Relaxed structures: AuI

Sheets with different numbers of (001) layers were taken from layered AuI, stacked as in the bulk. Each sheet stands free in vacuum, and its atoms and in-plane lattice relaxed.

AuI (C2/m), relaxed in rVV10 (VASP):
{"group": "C2/m", "cell": {"a": 7.69, "b": 5.904, "c": 6.385, "beta": 98.76}, "sites": [["Au", "2a", 0, 0, 0], ["Au", "2b", 0, 0.5, 0], ["I", "4i", 0.2127, 0, 0.7065]]}

AuI (C2/m), relaxed in PBEsol+D3(BJ) (our DFT code):
{"group": "C2/m", "cell": {"a": 7.499, "b": 5.557, "c": 6.103, "beta": 100.08}, "sites": [["Au", "2a", 0, 0, 0], ["Au", "2b", 0, 0.5, 0], ["I", "4i", 0.2072, 0, 0.7008]]}

A sheet of AuI (C2/m), 1 layer, relaxed in rVV10 (VASP):
4
Lattice="4.2735 0.695 0 -0.4498 4.3063 0 0 0 16.7068" pbc="T T F"
I 0.731 3.403 6.115
Au 0 0 8.353
Au 1.912 2.501 8.353
I 3.093 1.598 10.592

A sheet of AuI (C2/m), 1 layer, relaxed in PBEsol+D3(BJ) (our DFT code):
4
Lattice="4.0428 0.606 0 -0.4752 4.0602 0 0 0 16.7068" pbc="T T F"
I 0.654 3.197 6.145
Au 0 0 8.353
Au 1.784 2.333 8.353
I 2.913 1.47 10.562

A sheet of AuI (C2/m), 1 layer, relaxed in r2SCAN+D3(BJ) (our DFT code):
4
Lattice="4.214 0.7056 0 -0.424 4.2516 0 0 0 16.7068" pbc="T T F"
I 0.735 3.365 6.165
Au 0 0 8.353
Au 1.895 2.479 8.353
I 3.055 1.592 10.542

A sheet of AuI (C2/m), 2 layers, relaxed in rVV10 (VASP):
8
Lattice="4.7579 0.0845 0 -1.166 4.6136 0 0 0 23.0105" pbc="T T F"
I 0.282 3.506 6.354
Au 4.725 0.11 8.267
Au 1.753 2.382 8.28
I 3.245 1.241 10.175
I -0.414 4.039 12.835
Au 4.029 0.641 14.744
Au 1.078 2.898 14.731
I 2.549 1.774 16.656

A sheet of AuI (C2/m), 4 layers, relaxed in rVV10 (VASP):
16
Lattice="4.8235 0.0246 0 -1.241 4.6612 0 0 0 35.6178" pbc="T T F"
I 0.255 3.518 6.43
Au 4.803 0.04 8.3
Au 1.76 2.367 8.316
I 3.288 1.199 10.166
I -0.512 4.103 12.779
Au 4.038 0.625 14.645
Au 1.005 2.944 14.645
I 2.522 1.784 16.51
I 4.787 0.053 19.108
Au 3.271 1.211 20.973
Au 0.24 3.529 20.972
I 1.756 2.37 22.839
I 4.021 0.638 25.452
Au 2.506 1.796 27.318
Au -0.515 4.106 27.302
I 0.99 2.956 29.188

A sheet of AuI (C2/m), 4 layers, relaxed in r2SCAN+D3(BJ) (our DFT code):
16
Lattice="4.6355 0.1098 0 -1.1095 4.5021 0 0 0 35.6178" pbc="T T F"
I 0.254 3.46 5.976
Au 4.568 0.161 7.879
Au 1.684 2.366 7.879
I 3.126 1.264 9.763
I -0.427 3.981 12.61
Au 3.881 0.686 14.501
Au 1.008 2.883 14.5
I 2.443 1.786 16.39
I 4.613 0.127 19.228
Au 3.175 1.226 21.117
Au 0.303 3.422 21.118
I 1.739 2.324 23.008
I 3.93 0.649 25.855
Au 2.488 1.751 27.739
Au -0.373 3.939 27.739
I 1.057 2.846 29.642
